Crystal record: Li6SiWSe8 (P-42m)

This crystal was derived from Li6GeWS8 (P-42m; itself made from Li3NbS4 by substitution) by replacing Ge by Si, then replacing S by Se.

We optimised the atoms and lattice with plane-wave PBE, keeping the symmetry. For comparison we relaxed it with the machine-learned potential PET-OMAD-S.

Computing times, on virtual CPUs of a shared Intel Xeon (Granite Rapids) server
Method | k-points | One run
PBE | 5×5×3 | 2.5 min on 1 CPU
r2SCAN | 5×5×3 | 94 s on 1 CPU
PET-OMAD-S | n/a | under 1 s on 1 CPU
One run is the wall time to compute the 16-atom cell from scratch, at fixed geometry with those k-points, plus any analysis of its bands, orbitals and charges, which differs between methods.

The density of states is a broadened average over interpolated bands, and can be 20% or more from the value at the Fermi level itself.

Property | Method and value
Formation energy (eV/atom) | PBE gives −0.837
Volume per atom (Å³) | PBE gives 30.46, PET-OMAD-S gives 29.31
Bulk modulus (GPa) | PET-OMAD-S gives 9
Density of states within 0.4 eV of E_F (states/eV per atom) | PBE gives 0.47

It has no band gap in PBE, and the states at the Fermi level are mainly Se p and W d.

At 0 K, PET-OMAD-S finds a vibration that is very soft or unstable.

The crystal is tetragonal (P-42m). Its primitive cell in POSCAR format:
Li6SiWSe8
1.0
0 -6.2816 0
6.2816 0 0
0 0 12.3491
Li Se Si W
6 8 1 1
Direct
0 0.5 0
0.5 0 0
0 0 0.2689
0 0.5 0.5
0.5 0 0.5
0 0 0.7311
0.7839 0.7839 0.1103
0.2161 0.2161 0.1103
0.787 0.213 0.3932
0.213 0.787 0.3932
0.787 0.787 0.6068
0.213 0.213 0.6068
0.7839 0.2161 0.8897
0.2161 0.7839 0.8897
0 0 0.5
0 0 0